Relaxed structures: CdSe

The crystal structure of CdSe was changed from zinc blende to wurtzite or NiAs type. The composition was held, and the atoms and the lattice relaxed within each structure's symmetry.

CdSe (P63/mmc), relaxed in LDA (Quantum ESPRESSO):
{"group": "P6_3/mmc", "cell": {"a": 3.949, "c": 6.506}, "sites": [["Cd", "2a", 0, 0, 0], ["Se", "2c", "1/3", "2/3", 0.25]]}
